Relaxed structures: NaLa2C3O9F

In NaLa2C3O9F, one O atom in 27 (3-fold site) was replaced by N, P or S. All runs used one cell of 48 atoms, in which the atoms and the lattice relaxed.

NaLa2C3O9F (P-6m2), relaxed in HSE06:
{"group": "P-6m2", "cell": {"a": 5.096, "c": 8.689}, "sites": [["C", "1b", 0, 0, 0.5], ["C", "2i", "2/3", "1/3", 0.1953], ["F", "1c", "1/3", "2/3", 0], ["La", "2h", "1/3", "2/3", 0.2752], ["Na", "1a", 0, 0, 0], ["O", "3k", 0.1452, 0.2903, 0.5], ["O", "6n", 0.3775, 0.1888, 0.1978]]}

NaLa2C3O9F (P-6m2), relaxed in PBEsol:
{"group": "P-6m2", "cell": {"a": 5.076, "c": 8.609}, "sites": [["C", "1b", 0, 0, 0.5], ["C", "2h", "1/3", "2/3", 0.1966], ["F", "1e", "2/3", "1/3", 0], ["La", "2i", "2/3", "1/3", 0.2757], ["Na", "1a", 0, 0, 0], ["O", "3k", 0.2934, 0.1467, 0.5], ["O", "6n", 0.187, 0.374, 0.1992]]}

N substituting for O (3-fold site) in NaLa2C3O9F (P-6m2), 1 in 27, spin-polarized, relaxed in HSE06:
{"group": "Amm2", "cell": {"a": 8.715, "b": 15.316, "c": 8.833}, "sites": [["C", "2b", 0.5, 0, 0.6588], ["C", "4c", 0.1947, 0, 0.3352], ["C", "4e", 0.5, 0.167, 0.1656], ["C", "8f", 0.1951, 0.1668, 0.8341], ["F", "2a", 0, 0, 0.9999], ["F", "4d", 0, 0.167, 0.5007], ["La", "4c", 0.2736, 0, 0.0027], ["La", "8f", 0.2747, 0.1671, 0.4999], ["N", "2b", 0.5, 0, 0.8073], ["Na", "2a", 0, 0, 0.6687], ["Na", "4d", 0, 0.1672, 0.1677], ["O", "4c", 0.1974, 0, 0.4795], ["O", "4e", 0.5, 0.0733, 0.5873], ["O", "4e", 0.5, 0.0946, 0.0925], ["O", "4e", 0.5, 0.1669, 0.3104], ["O", "4e", 0.5, 0.2395, 0.093], ["O", "8f", 0.1971, 0.1668, 0.9786], ["O", "8f", 0.1972, 0.0722, 0.2628], ["O", "8f", 0.198, 0.0948, 0.7618], ["O", "8f", 0.198, 0.239, 0.7619]]}

N substituting for O (3-fold site) in NaLa2C3O9F (P-6m2), 1 in 27, spin-polarized, relaxed in PBEsol:
{"group": "Amm2", "cell": {"a": 8.635, "b": 15.25, "c": 8.798}, "sites": [["C", "2b", 0.5, 0, 0.6714], ["C", "4c", 0.1956, 0, 0.9986], ["C", "4e", 0.5, 0.167, 0.167], ["C", "8f", 0.1964, 0.1668, 0.4997], ["F", "2a", 0, 0, 0.3348], ["F", "4d", 0, 0.1672, 0.8328], ["La", "4c", 0.2746, 0, 0.3316], ["La", "8f", 0.2748, 0.1671, 0.8335], ["N", "2b", 0.5, 0, 0.5226], ["Na", "2a", 0, 0, 0.6645], ["Na", "4d", 0, 0.1669, 0.1665], ["O", "4c", 0.1978, 0, 0.8525], ["O", "4e", 0.5, 0.0739, 0.7449], ["O", "4e", 0.5, 0.0937, 0.2407], ["O", "4e", 0.5, 0.1667, 0.0204], ["O", "4e", 0.5, 0.2403, 0.24], ["O", "8f", 0.1984, 0.0731, 0.0718], ["O", "8f", 0.1989, 0.1668, 0.3535], ["O", "8f", 0.1991, 0.094, 0.573], ["O", "8f", 0.1991, 0.24, 0.5727]]}

N substituting for O (3-fold site) in NaLa2C3O9F (P-6m2), 1 in 27, spin-polarized, relaxed in r2SCAN:
{"group": "Amm2", "cell": {"a": 8.683, "b": 15.326, "c": 8.836}, "sites": [["C", "2b", 0.5, 0, 0.6594], ["C", "4c", 0.193, 0, 0.3351], ["C", "4e", 0.5, 0.167, 0.1657], ["C", "8f", 0.1936, 0.1668, 0.834], ["F", "2a", 0, 0, 0.9994], ["F", "4d", 0, 0.1671, 0.5007], ["La", "4c", 0.2733, 0, 0.0025], ["La", "8f", 0.2742, 0.1671, 0.4999], ["N", "2b", 0.5, 0, 0.8078], ["Na", "2a", 0, 0, 0.6689], ["Na", "4d", 0, 0.1671, 0.1676], ["O", "4c", 0.1956, 0, 0.4802], ["O", "4e", 0.5, 0.0734, 0.5872], ["O", "4e", 0.5, 0.0944, 0.0923], ["O", "4e", 0.5, 0.1667, 0.3111], ["O", "4e", 0.5, 0.2398, 0.0931], ["O", "8f", 0.1956, 0.0725, 0.2624], ["O", "8f", 0.1957, 0.1668, 0.9793], ["O", "8f", 0.1964, 0.0944, 0.7613], ["O", "8f", 0.1966, 0.2394, 0.7615]]}

P substituting for O (3-fold site) in NaLa2C3O9F (P-6m2), 1 in 27, spin-polarized, relaxed in HSE06:
48
Lattice="0 0 8.8339 -0.0854 8.8673 0 -7.6464 -4.3592 0" pbc="T T T"
F -7.608 -1.561 0.004
F -2.541 -1.309 0.004
Na -5.046 0.081 0.004
F -5.069 2.916 0.004
Na -2.643 4.34 0.004
Na -0.141 8.824 0.004
O -1.175 5.31 1.508
C -0.068 5.895 1.627
O -5.051 -1.681 1.71
O -6.614 0.87 1.704
O -7.67 2.816 1.749
O -6.246 5.272 1.726
O -4.036 5.268 1.698
C -5.134 5.904 1.689
O -1.455 0.83 1.774
O -3.667 0.857 1.779
C -2.557 1.49 1.772
O -2.536 2.758 1.822
La -7.542 -1.5 2.352
La -2.545 -1.429 2.409
La -5.199 2.95 2.429
O -6.086 -0.72 4.421
O -3.891 -0.347 4.421
C -5.086 0.087 4.421
O -0.094 1.264 4.421
O -5.297 1.364 4.421
O -3.873 3.824 4.421
O -6.635 3.894 4.421
P -1.283 4.429 4.421
C -3.003 4.754 4.421
O -3.339 5.991 4.421
O -1.205 8.15 4.421
C -0.117 8.843 4.421
La -2.545 -1.429 6.433
La -5.199 2.95 6.412
La -7.542 -1.5 6.489
O -2.536 2.758 7.019
O -5.051 -1.681 7.131
O -1.455 0.83 7.068
O -6.614 0.87 7.137
O -3.667 0.857 7.063
C -2.557 1.49 7.069
O -7.67 2.816 7.092
O -6.246 5.272 7.116
O -4.036 5.268 7.143
C -5.134 5.904 7.152
C -0.068 5.895 7.215
O -1.175 5.31 7.334

P substituting for O (3-fold site) in NaLa2C3O9F (P-6m2), 1 in 27, spin-polarized, relaxed in PBEsol:
48
Lattice="0 0 8.752 -0.0631 8.793 0 -7.5968 -4.3415 0" pbc="T T T"
F -7.567 -1.599 0.004
F -2.544 -1.311 0.004
Na -4.978 0.049 0.004
Na -0.056 -0.023 0.004
F -4.997 2.89 0.004
Na -2.634 4.258 0.004
O -1.141 5.218 1.462
C -7.635 1.488 1.597
O -5.02 -1.659 1.705
O -6.518 0.834 1.686
O -7.614 2.776 1.734
O -6.206 5.209 1.727
O -3.98 5.197 1.691
C -5.085 5.843 1.685
O -3.647 0.832 1.785
O -1.418 0.799 1.782
C -2.526 1.464 1.789
O -2.502 2.744 1.853
La -7.503 -1.484 2.344
La -5.145 2.916 2.416
La -2.586 7.34 2.396
O -6.044 -0.77 4.38
O -3.844 -0.326 4.38
C -0.039 -0.001 4.38
C -5.058 0.072 4.38
O -0.14 1.295 4.38
O -5.314 1.35 4.38
O -3.785 3.729 4.38
O -6.546 3.892 4.38
P -1.226 4.579 4.38
C -2.968 4.721 4.38
O -3.4 5.947 4.38
O -1.178 8.065 4.38
La -5.145 2.916 6.344
La -7.503 -1.484 6.415
La -2.586 7.34 6.364
O -2.502 2.744 6.907
O -3.647 0.832 6.975
O -1.418 0.799 6.977
C -2.526 1.464 6.971
O -7.614 2.776 7.025
O -6.206 5.209 7.033
O -5.02 -1.659 7.054
O -6.518 0.834 7.074
O -3.98 5.197 7.069
C -5.085 5.843 7.074
C -7.635 1.488 7.163
O -1.141 5.218 7.298

P substituting for O (3-fold site) in NaLa2C3O9F (P-6m2), 1 in 27, spin-polarized, relaxed in r2SCAN:
48
Lattice="0 0 8.8086 -0.0663 8.8358 0 -7.633 -4.3601 0" pbc="T T T"
F -7.602 -1.611 0.004
F -2.555 -1.311 0.004
Na -0.053 -0.018 0.004
Na -5.005 0.05 0.004
F -5.02 2.908 0.004
Na -2.647 4.288 0.004
O -1.142 5.253 1.451
C -7.675 1.499 1.583
O -5.042 -1.675 1.692
O -6.561 0.845 1.671
O -7.65 2.785 1.72
O -6.227 5.239 1.715
O -4.006 5.231 1.681
C -5.109 5.873 1.673
O -3.658 0.841 1.77
O -1.435 0.81 1.769
C -2.54 1.472 1.77
O -2.518 2.749 1.829
La -7.536 -1.49 2.351
La -5.172 2.931 2.422
La -2.602 7.383 2.402
O -6.052 -0.771 4.408
O -3.861 -0.314 4.408
C -0.04 -0.005 4.408
C -5.076 0.074 4.408
O -5.338 1.348 4.408
O -0.14 1.288 4.408
O -3.807 3.759 4.408
O -6.59 3.912 4.408
P -1.257 4.568 4.408
C -2.997 4.751 4.408
O -3.427 5.969 4.408
O -1.18 8.107 4.408
La -5.172 2.931 6.394
La -2.602 7.383 6.414
La -7.536 -1.49 6.465
O -3.658 0.841 7.046
O -1.435 0.81 7.047
C -2.54 1.472 7.046
O -2.518 2.749 6.987
O -5.042 -1.675 7.125
O -6.561 0.845 7.146
O -7.65 2.785 7.096
O -6.227 5.239 7.102
O -4.006 5.231 7.135
C -5.109 5.873 7.143
C -7.675 1.499 7.233
O -1.142 5.253 7.365
